Relaxed structures: TaAl3

The amount of Ti in TaAl3 was varied, by putting it in place of one Al atom (site 1 of 2) in cells of 64, 36 and 20 atoms. In each cell the atoms and the lattice relaxed.

TaAl3 (I4/mmm), relaxed in optPBE-vdW (VASP):
{"group": "I4/mmm", "cell": {"a": 3.866, "c": 8.591}, "sites": [["Al", "2b", 0, 0, 0.5], ["Al", "4d", 0, 0.5, 0.25], ["Ta", "2a", 0, 0, 0]]}

TaAl3 (I4/mmm), relaxed in vdW-DF-cx (Quantum ESPRESSO):
{"group": "I4/mmm", "cell": {"a": 3.832, "c": 8.516}, "sites": [["Al", "2b", 0, 0, 0.5], ["Al", "4d", 0, 0.5, 0.25], ["Ta", "2a", 0, 0, 0]]}

TaAl3 (I4/mmm), relaxed in HSE12s (our DFT code):
{"group": "I4/mmm", "cell": {"a": 3.833, "c": 8.518}, "sites": [["Al", "2b", 0, 0, 0.5], ["Al", "4d", 0, 0.5, 0.25], ["Ta", "2a", 0, 0, 0]]}

Ti substituting for Al (site 1 of 2) in TaAl3 (I4/mmm), 2.08% Ti, relaxed in r2SCAN (our DFT code):
{"group": "I4/mmm", "cell": {"a": 10.88, "c": 16.975}, "sites": [["Al", "2b", 0, 0, 0.5], ["Al", "4c", 0, 0.5, 0], ["Al", "8h", 0.25, 0.25, 0.5], ["Al", "16m", 0.1247, 0.1247, 0.3747], ["Al", "16m", 0.1261, 0.1261, 0.1232], ["Al", "16n", 0, 0.2499, 0.2496], ["Al", "32o", 0.1243, 0.3749, 0.3748], ["Ta", "4d", 0, 0.5, 0.25], ["Ta", "4e", 0, 0, 0.2481], ["Ta", "8f", 0.25, 0.25, 0.25], ["Ta", "8i", 0, 0.2553, 0], ["Ta", "8j", 0, 0.2494, 0.5], ["Ti", "2a", 0, 0, 0]]}

Ti substituting for Al (site 1 of 2) in TaAl3 (I4/mmm), 2.08% Ti, relaxed in PBEsol (our DFT code):
{"group": "I4/mmm", "cell": {"a": 10.86, "c": 16.959}, "sites": [["Al", "2b", 0, 0, 0.5], ["Al", "4c", 0, 0.5, 0], ["Al", "8h", 0.2499, 0.2499, 0.5], ["Al", "16m", 0.1247, 0.1247, 0.3747], ["Al", "16m", 0.1259, 0.1259, 0.1229], ["Al", "16n", 0, 0.2499, 0.2495], ["Al", "32o", 0.1244, 0.3749, 0.3749], ["Ta", "4d", 0, 0.5, 0.25], ["Ta", "4e", 0, 0, 0.2481], ["Ta", "8f", 0.25, 0.25, 0.25], ["Ta", "8i", 0, 0.2549, 0], ["Ta", "8j", 0, 0.2494, 0.5], ["Ti", "2a", 0, 0, 0]]}

Ti substituting for Al (site 1 of 2) in TaAl3 (I4/mmm), 2.08% Ti, relaxed in optPBE-vdW (VASP):
{"group": "I4/mmm", "cell": {"a": 10.966, "c": 17.138}, "sites": [["Al", "2b", 0, 0, 0.5], ["Al", "4c", 0, 0.5, 0], ["Al", "8h", 0.25, 0.25, 0.5], ["Al", "16m", 0.1247, 0.1247, 0.3747], ["Al", "16m", 0.1259, 0.1259, 0.1228], ["Al", "16n", 0, 0.2499, 0.2494], ["Al", "32o", 0.1243, 0.3749, 0.3749], ["Ta", "4d", 0, 0.5, 0.25], ["Ta", "4e", 0, 0, 0.2481], ["Ta", "8f", 0.25, 0.25, 0.25], ["Ta", "8i", 0, 0.2553, 0], ["Ta", "8j", 0, 0.2493, 0.5], ["Ti", "2a", 0, 0, 0]]}

Ti substituting for Al (site 1 of 2) in TaAl3 (I4/mmm), 2.08% Ti, relaxed in r2SCAN+SOC (our DFT code):
{"group": "I4/mmm", "cell": {"a": 10.88, "c": 16.964}, "sites": [["Al", "2b", 0, 0, 0.5], ["Al", "4c", 0, 0.5, 0], ["Al", "8h", 0.25, 0.25, 0.5], ["Al", "16m", 0.1247, 0.1247, 0.3747], ["Al", "16m", 0.126, 0.126, 0.1231], ["Al", "16n", 0, 0.2499, 0.2495], ["Al", "32o", 0.1243, 0.3749, 0.3748], ["Ta", "4d", 0, 0.5, 0.25], ["Ta", "4e", 0, 0, 0.2481], ["Ta", "8f", 0.25, 0.25, 0.25], ["Ta", "8i", 0, 0.2554, 0], ["Ta", "8j", 0, 0.2494, 0.5], ["Ti", "2a", 0, 0, 0]]}

Ti substituting for Al (site 1 of 2) in TaAl3 (I4/mmm), 2.08% Ti, relaxed in HSE06 (our DFT code):
{"group": "I4/mmm", "cell": {"a": 10.879, "c": 17.019}, "sites": [["Al", "2b", 0, 0, 0.5], ["Al", "4c", 0, 0.5, 0], ["Al", "8h", 0.2499, 0.2499, 0.5], ["Al", "16m", 0.1248, 0.1248, 0.3747], ["Al", "16m", 0.126, 0.126, 0.1229], ["Al", "16n", 0, 0.2499, 0.2495], ["Al", "32o", 0.1243, 0.375, 0.3748], ["Ta", "4d", 0, 0.5, 0.25], ["Ta", "4e", 0, 0, 0.2481], ["Ta", "8f", 0.25, 0.25, 0.25], ["Ta", "8i", 0, 0.2554, 0], ["Ta", "8j", 0, 0.2493, 0.5], ["Ti", "2a", 0, 0, 0]]}

Ti substituting for Al (site 1 of 2) in TaAl3 (I4/mmm), 2.08% Ti, relaxed in HSE12s (our DFT code):
{"group": "I4/mmm", "cell": {"a": 10.871, "c": 17.005}, "sites": [["Al", "2b", 0, 0, 0.5], ["Al", "4c", 0, 0.5, 0], ["Al", "8h", 0.25, 0.25, 0], ["Al", "16m", 0.1248, 0.1248, 0.3747], ["Al", "16m", 0.126, 0.126, 0.123], ["Al", "16n", 0, 0.2499, 0.2495], ["Al", "32o", 0.1243, 0.375, 0.3748], ["Ta", "4d", 0, 0.5, 0.25], ["Ta", "4e", 0, 0, 0.2482], ["Ta", "8f", 0.25, 0.25, 0.25], ["Ta", "8i", 0, 0.2554, 0], ["Ta", "8j", 0, 0.2493, 0.5], ["Ti", "2a", 0, 0, 0]]}

Ti substituting for Al (site 1 of 2) in TaAl3 (I4/mmm), 3.7% Ti, relaxed in r2SCAN (our DFT code):
{"group": "I4/mmm", "cell": {"a": 11.565, "c": 8.472}, "sites": [["Al", "4d", 0, 0.5, 0.25], ["Al", "8h", 0.1657, 0.1657, 0.5], ["Al", "8i", 0, 0.3333, 0], ["Al", "16k", 0.1666, 0.3334, 0.25], ["Al", "16n", 0, 0.1676, 0.2465], ["Ta", "2b", 0, 0, 0.5], ["Ta", "8h", 0.1701, 0.1701, 0], ["Ta", "8j", 0, 0.3329, 0.5], ["Ti", "2a", 0, 0, 0]]}

Ti substituting for Al (site 1 of 2) in TaAl3 (I4/mmm), 3.7% Ti, relaxed in PBEsol (our DFT code):
{"group": "I4/mmm", "cell": {"a": 11.543, "c": 8.463}, "sites": [["Al", "4d", 0, 0.5, 0.25], ["Al", "8h", 0.1656, 0.1656, 0.5], ["Al", "8i", 0, 0.3333, 0], ["Al", "16k", 0.1666, 0.3334, 0.25], ["Al", "16n", 0, 0.1673, 0.2461], ["Ta", "2b", 0, 0, 0.5], ["Ta", "8h", 0.1699, 0.1699, 0], ["Ta", "8j", 0, 0.3328, 0.5], ["Ti", "2a", 0, 0, 0]]}

Ti substituting for Al (site 1 of 2) in TaAl3 (I4/mmm), 3.7% Ti, relaxed in optPBE-vdW (VASP):
{"group": "I4/mmm", "cell": {"a": 11.657, "c": 8.551}, "sites": [["Al", "4d", 0, 0.5, 0.25], ["Al", "8h", 0.1655, 0.1655, 0.5], ["Al", "8i", 0, 0.3333, 0], ["Al", "16k", 0.1666, 0.3334, 0.25], ["Al", "16n", 0, 0.1673, 0.2458], ["Ta", "2b", 0, 0, 0.5], ["Ta", "8h", 0.1701, 0.1701, 0], ["Ta", "8j", 0, 0.3328, 0.5], ["Ti", "2a", 0, 0, 0]]}

Ti substituting for Al (site 1 of 2) in TaAl3 (I4/mmm), 3.7% Ti, relaxed in r2SCAN+SOC (our DFT code):
{"group": "I4/mmm", "cell": {"a": 11.565, "c": 8.466}, "sites": [["Al", "4d", 0, 0.5, 0.25], ["Al", "8h", 0.1656, 0.1656, 0], ["Al", "8j", 0, 0.3333, 0.5], ["Al", "16k", 0.1666, 0.3334, 0.25], ["Al", "16n", 0, 0.1675, 0.2536], ["Ta", "2a", 0, 0, 0], ["Ta", "8h", 0.1701, 0.1701, 0.5], ["Ta", "8i", 0, 0.3329, 0], ["Ti", "2b", 0, 0, 0.5]]}

Ti substituting for Al (site 1 of 2) in TaAl3 (I4/mmm), 3.7% Ti, relaxed in HSE06 (our DFT code):
{"group": "I4/mmm", "cell": {"a": 11.564, "c": 8.494}, "sites": [["Al", "4d", 0, 0.5, 0.25], ["Al", "8h", 0.1655, 0.1655, 0.5], ["Al", "8i", 0, 0.3334, 0], ["Al", "16k", 0.1667, 0.3333, 0.25], ["Al", "16n", 0, 0.1675, 0.246], ["Ta", "2b", 0, 0, 0.5], ["Ta", "8h", 0.1701, 0.1701, 0], ["Ta", "8j", 0, 0.3329, 0.5], ["Ti", "2a", 0, 0, 0]]}

Ti substituting for Al (site 1 of 2) in TaAl3 (I4/mmm), 3.7% Ti, relaxed in HSE12s (our DFT code):
{"group": "I4/mmm", "cell": {"a": 11.555, "c": 8.489}, "sites": [["Al", "4d", 0, 0.5, 0.25], ["Al", "8h", 0.1655, 0.1655, 0], ["Al", "8j", 0, 0.3333, 0.5], ["Al", "16k", 0.1667, 0.3333, 0.25], ["Al", "16n", 0, 0.1675, 0.2539], ["Ta", "2a", 0, 0, 0], ["Ta", "8h", 0.1701, 0.1701, 0.5], ["Ta", "8i", 0, 0.3329, 0], ["Ti", "2b", 0, 0, 0.5]]}

Ti substituting for Al (site 1 of 2) in TaAl3 (I4/mmm), 6.67% Ti, relaxed in r2SCAN (our DFT code):
{"group": "I4/m", "cell": {"a": 8.657, "c": 8.437}, "sites": [["Al", "4d", 0, 0.5, 0.25], ["Al", "8h", 0.1017, 0.2999, 0.5], ["Al", "16i", 0.0998, 0.7991, 0.2468], ["Ta", "2b", 0, 0, 0.5], ["Ta", "8h", 0.1041, 0.3071, 0], ["Ti", "2a", 0, 0, 0]]}

Ti substituting for Al (site 1 of 2) in TaAl3 (I4/mmm), 6.67% Ti, relaxed in PBEsol (our DFT code):
{"group": "I4/m", "cell": {"a": 8.639, "c": 8.422}, "sites": [["Al", "4d", 0, 0.5, 0.25], ["Al", "8h", 0.1014, 0.2998, 0.5], ["Al", "16i", 0.0998, 0.7994, 0.2464], ["Ta", "2b", 0, 0, 0.5], ["Ta", "8h", 0.104, 0.3066, 0], ["Ti", "2a", 0, 0, 0]]}

Ti substituting for Al (site 1 of 2) in TaAl3 (I4/mmm), 6.67% Ti, relaxed in optPBE-vdW (VASP):
{"group": "I4/m", "cell": {"a": 8.724, "c": 8.513}, "sites": [["Al", "4d", 0, 0.5, 0.25], ["Al", "8h", 0.1017, 0.2997, 0.5], ["Al", "16i", 0.0998, 0.7992, 0.2463], ["Ta", "2b", 0, 0, 0.5], ["Ta", "8h", 0.1043, 0.3072, 0], ["Ti", "2a", 0, 0, 0]]}

Ti substituting for Al (site 1 of 2) in TaAl3 (I4/mmm), 6.67% Ti, relaxed in vdW-DF-cx (Quantum ESPRESSO):
{"group": "I4/m", "cell": {"a": 8.645, "c": 8.436}, "sites": [["Al", "4d", 0, 0.5, 0.25], ["Al", "8h", 0.1014, 0.2997, 0.5], ["Al", "16i", 0.0998, 0.7994, 0.2464], ["Ta", "2b", 0, 0, 0.5], ["Ta", "8h", 0.1039, 0.3066, 0], ["Ti", "2a", 0, 0, 0]]}

Ti substituting for Al (site 1 of 2) in TaAl3 (I4/mmm), 6.67% Ti, relaxed in r2SCAN+SOC (our DFT code):
{"group": "I4/m", "cell": {"a": 8.656, "c": 8.432}, "sites": [["Al", "4d", 0, 0.5, 0.25], ["Al", "8h", 0.1017, 0.2999, 0.5], ["Al", "16i", 0.0998, 0.7991, 0.2467], ["Ta", "2b", 0, 0, 0.5], ["Ta", "8h", 0.104, 0.3072, 0], ["Ti", "2a", 0, 0, 0]]}

Ti substituting for Al (site 1 of 2) in TaAl3 (I4/mmm), 6.67% Ti, relaxed in HSE06 (our DFT code):
{"group": "I4/m", "cell": {"a": 8.654, "c": 8.463}, "sites": [["Al", "4d", 0, 0.5, 0.25], ["Al", "8h", 0.1018, 0.2998, 0.5], ["Al", "16i", 0.0997, 0.7991, 0.2463], ["Ta", "2b", 0, 0, 0.5], ["Ta", "8h", 0.1043, 0.3073, 0], ["Ti", "2a", 0, 0, 0]]}

Ti substituting for Al (site 1 of 2) in TaAl3 (I4/mmm), 6.67% Ti, relaxed in HSE12s (our DFT code):
{"group": "I4/m", "cell": {"a": 8.647, "c": 8.46}, "sites": [["Al", "4d", 0, 0.5, 0.25], ["Al", "8h", 0.1019, 0.2999, 0.5], ["Al", "16i", 0.0997, 0.799, 0.2465], ["Ta", "2b", 0, 0, 0.5], ["Ta", "8h", 0.1043, 0.3073, 0], ["Ti", "2a", 0, 0, 0]]}

Ti substituting for Al (site 1 of 2) in TaAl3 (I4/mmm), 6.67% Ti, relaxed in rev-vdW-DF2 (CP2K):
{"group": "I4/m", "cell": {"a": 8.695, "c": 8.491}, "sites": [["Al", "4d", 0, 0.5, 0.25], ["Al", "8h", 0.1015, 0.2996, 0.5], ["Al", "16i", 0.0997, 0.7994, 0.2462], ["Ta", "2b", 0, 0, 0.5], ["Ta", "8h", 0.1042, 0.307, 0], ["Ti", "2a", 0, 0, 0]]}
